Crystal record: YCuOTe (P3m1)

The starting structure is that of ZnO (P6_3mc), with Zn replaced by equal parts of Cu and Y and half of the O replaced by Te in one ordered arrangement.

VASP relaxed the cell in PBE, with PBE PAW potentials (O, Cu, Y_sv, Te), a 520 eV cutoff, Gaussian smearing of 0.1 eV. A copy was also relaxed with the machine-learned potential MACE-MPA-0.

Computing times, on virtual CPUs of a shared server
Method | k-points | One run
PBE (VASP) | 11×11×6 | 1.8 min on 1 CPU
MACE-MPA-0 | n/a | under 1 s on 1 CPU
One run is the wall time to compute the 4-atom cell from scratch, at fixed geometry with those k-points, plus any analysis of its bands, orbitals and charges, which differs between methods.

The density of states is a broadened average over interpolated bands, and can be 20% or more from the value at the Fermi level itself. The Fermi velocity is from interpolated bands, which at times puts it 10 to 20% too low.

The crystal is trigonal (P3m1). Its primitive cell in extended XYZ format, in Å:
4
Lattice="4.0058 0 0 -2.0029 3.4691 0 0 0 6.178" pbc="T T T"
O 0 0 5.581
Cu 0 0 3.5
Y 2.003 1.156 5.511
Te 2.003 1.156 2.463

At 0 K, MACE-MPA-0 finds no imaginary vibration in a supercell of 32 atoms.

Property | PBE | MACE-MPA-0
Formation energy (eV/atom) | −1.549 | −1.602
Volume per atom (Å³) | 21.46 | 21.43
Bulk modulus (GPa) | n/a | 61
Density of states at E_F (states/eV per atom) | 0.17 | n/a
Mean Fermi velocity (10⁵ m/s) | 2.8 | n/a

It has no band gap in PBE, and the states at the Fermi level are mainly Y d and Te p.